Relaxed structures: CaAl2

In CaAl2, one Al atom in 16 was replaced by Zn, Sn or Pb. All runs used one cell of 24 atoms, in which the atoms and the lattice relaxed.

Zn substituting for Al in CaAl2 (Fd-3m), 1 in 16, relaxed in r2SCAN (VASP):
{"group": "R-3m", "cell": {"a": 11.285, "c": 13.783}, "sites": [["Al", "9d", 0, 0.5, 0.5], ["Al", "18f", 0, 0.2505, 0], ["Al", "18h", 0.0827, 0.1653, 0.6659], ["Ca", "6c", 0, 0, 0.1247], ["Ca", "18h", 0.0003, 0.5002, 0.8751], ["Zn", "3b", 0, 0, 0.5]]}

Zn substituting for Al in CaAl2 (Fd-3m), 1 in 16, relaxed in PBE (VASP):
{"group": "R-3m", "cell": {"a": 11.336, "c": 13.854}, "sites": [["Al", "9d", 0, 0.5, 0.5], ["Al", "18f", 0, 0.2504, 0], ["Al", "18h", 0.0827, 0.1655, 0.6661], ["Ca", "6c", 0, 0, 0.1248], ["Ca", "18h", 0.0004, 0.5002, 0.8752], ["Zn", "3b", 0, 0, 0.5]]}

Sn substituting for Al in CaAl2 (Fd-3m), 1 in 16, relaxed in r2SCAN (VASP):
{"group": "R-3m", "cell": {"a": 11.31, "c": 13.994}, "sites": [["Al", "9d", 0, 0.5, 0.5], ["Al", "18f", 0, 0.2504, 0], ["Al", "18h", 0.0842, 0.1684, 0.6731], ["Ca", "6c", 0, 0, 0.1232], ["Ca", "18h", 0.0001, 0.5001, 0.8752], ["Sn", "3b", 0, 0, 0.5]]}

Sn substituting for Al in CaAl2 (Fd-3m), 1 in 16, relaxed in PBE (VASP):
{"group": "R-3m", "cell": {"a": 11.356, "c": 14.067}, "sites": [["Al", "9d", 0, 0.5, 0.5], ["Al", "18f", 0, 0.2504, 0], ["Al", "18h", 0.0842, 0.1683, 0.6733], ["Ca", "6c", 0, 0, 0.1232], ["Ca", "18h", 0.0003, 0.5002, 0.8752], ["Sn", "3b", 0, 0, 0.5]]}

Pb substituting for Al in CaAl2 (Fd-3m), 1 in 16, relaxed in r2SCAN (VASP):
{"group": "R-3m", "cell": {"a": 11.32, "c": 14.092}, "sites": [["Al", "9d", 0, 0.5, 0.5], ["Al", "18f", 0, 0.2504, 0], ["Al", "18h", 0.0845, 0.169, 0.6759], ["Ca", "6c", 0, 0, 0.1222], ["Ca", "18h", 0.001, 0.5005, 0.8754], ["Pb", "3b", 0, 0, 0.5]]}

Pb substituting for Al in CaAl2 (Fd-3m), 1 in 16, relaxed in PBE (VASP):
{"group": "R-3m", "cell": {"a": 11.37, "c": 14.169}, "sites": [["Al", "9d", 0, 0.5, 0.5], ["Al", "18f", 0, 0.2504, 0], ["Al", "18h", 0.0844, 0.1689, 0.6761], ["Ca", "6c", 0, 0, 0.1221], ["Ca", "18h", 0.0015, 0.5008, 0.8754], ["Pb", "3b", 0, 0, 0.5]]}
